Relaxed structures: Mg4HgS5

In Mg4HgS5, every Mg atom was replaced by Be or Zn. Each began in the structure of Mg4HgS5, and the atoms and the lattice relaxed within its symmetry.

Mg4HgS5 (R3m), relaxed in r2SCAN (our DFT code):
{"group": "R3m", "cell": {"a": 4.044, "c": 49.428}, "sites": [["Hg", "3a", 0, 0, 0.5968], ["Mg", "3a", 0, 0, 0.1967], ["Mg", "3a", 0, 0, 0.3986], ["Mg", "3a", 0, 0, 0.7976], ["Mg", "3a", 0, 0, 0.9998], ["S", "3a", 0, 0, 0.147], ["S", "3a", 0, 0, 0.349], ["S", "3a", 0, 0, 0.5452], ["S", "3a", 0, 0, 0.748], ["S", "3a", 0, 0, 0.9503]]}

Mg4HgS5 (R3m), relaxed in BLYP (SIESTA):
{"group": "R3m", "cell": {"a": 4.143, "c": 50.657}, "sites": [["Hg", "3a", 0, 0, 0.5968], ["Mg", "3a", 0, 0, 0.1964], ["Mg", "3a", 0, 0, 0.3987], ["Mg", "3a", 0, 0, 0.7975], ["Mg", "3a", 0, 0, 0], ["S", "3a", 0, 0, 0.1469], ["S", "3a", 0, 0, 0.3492], ["S", "3a", 0, 0, 0.5448], ["S", "3a", 0, 0, 0.748], ["S", "3a", 0, 0, 0.9506]]}

Be4HgS5 (R3m), relaxed in PBEsol (our DFT code):
{"group": "R3m", "cell": {"a": 3.524, "c": 44.631}, "sites": [["Be", "3a", 0, 0, 0.0051], ["Be", "3a", 0, 0, 0.1907], ["Be", "3a", 0, 0, 0.4002], ["Be", "3a", 0, 0, 0.7954], ["Hg", "3a", 0, 0, 0.5935], ["S", "3a", 0, 0, 0.144], ["S", "3a", 0, 0, 0.3536], ["S", "3a", 0, 0, 0.5387], ["S", "3a", 0, 0, 0.7488], ["S", "3a", 0, 0, 0.9589]]}

Zn4HgS5 (R3m), relaxed in r2SCAN (our DFT code):
{"group": "R3m", "cell": {"a": 3.868, "c": 47.991}, "sites": [["Hg", "3a", 0, 0, 0.5957], ["S", "3a", 0, 0, 0.1458], ["S", "3a", 0, 0, 0.3506], ["S", "3a", 0, 0, 0.5433], ["S", "3a", 0, 0, 0.7482], ["S", "3a", 0, 0, 0.9534], ["Zn", "3a", 0, 0, 0.0016], ["Zn", "3a", 0, 0, 0.1944], ["Zn", "3a", 0, 0, 0.3991], ["Zn", "3a", 0, 0, 0.7967]]}

Zn4HgS5 (R3m), relaxed in BLYP (SIESTA):
{"group": "R3m", "cell": {"a": 4.005, "c": 49.488}, "sites": [["Hg", "3a", 0, 0, 0.4037], ["S", "3a", 0, 0, 0.0469], ["S", "3a", 0, 0, 0.2519], ["S", "3a", 0, 0, 0.4565], ["S", "3a", 0, 0, 0.6495], ["S", "3a", 0, 0, 0.8542], ["Zn", "3a", 0, 0, 0.2033], ["Zn", "3a", 0, 0, 0.601], ["Zn", "3a", 0, 0, 0.8056], ["Zn", "3a", 0, 0, 0.9985]]}
